Crystal record: SnPtTe4 (P2/m)

This crystal was modelled from ZrPtSe4 (P2/m; itself made from PtSe2 by substitution) by replacing Se by Te, then replacing Zr by Sn.

Method
Structure relaxed by rev-vdW-DF2 in the program VASP.

Computing times, on virtual CPUs of a shared server
Method | k-points | One run
rev-vdW-DF2 (VASP) | 6×9×6 | 2.5 min on 2 CPUs
One run is the wall time to compute the 6-atom cell from scratch, at fixed geometry with those k-points, plus any analysis of its bands, orbitals and charges, which differs between methods.

The cell's proportions changed by 30% as it relaxed. The density of states is a broadened average over interpolated bands, and can be 20% or more from the value at the Fermi level itself.

Structure
The crystal is monoclinic (P2/m). Its primitive cell in extended XYZ format, in Å:
6
Lattice="5.4951 0 -0.0394 0 4.1632 0 -0.0538 0 7.3186" pbc="T T T"
Te 1.592 2.082 5.888
Te 4.006 0 4.656
Te 1.436 0 2.624
Te 3.849 2.082 1.391
Sn 0 0 0
Pt -0.027 2.082 3.659

Properties
Formation energy (eV/atom): rev-vdW-DF2 gives −0.256
Volume per atom (Å³): rev-vdW-DF2 gives 27.90
Density of states at E_F (states/eV per atom): rev-vdW-DF2 gives 0.40

It has no band gap in rev-vdW-DF2, and the states at the Fermi level are mainly Te p and Pt d.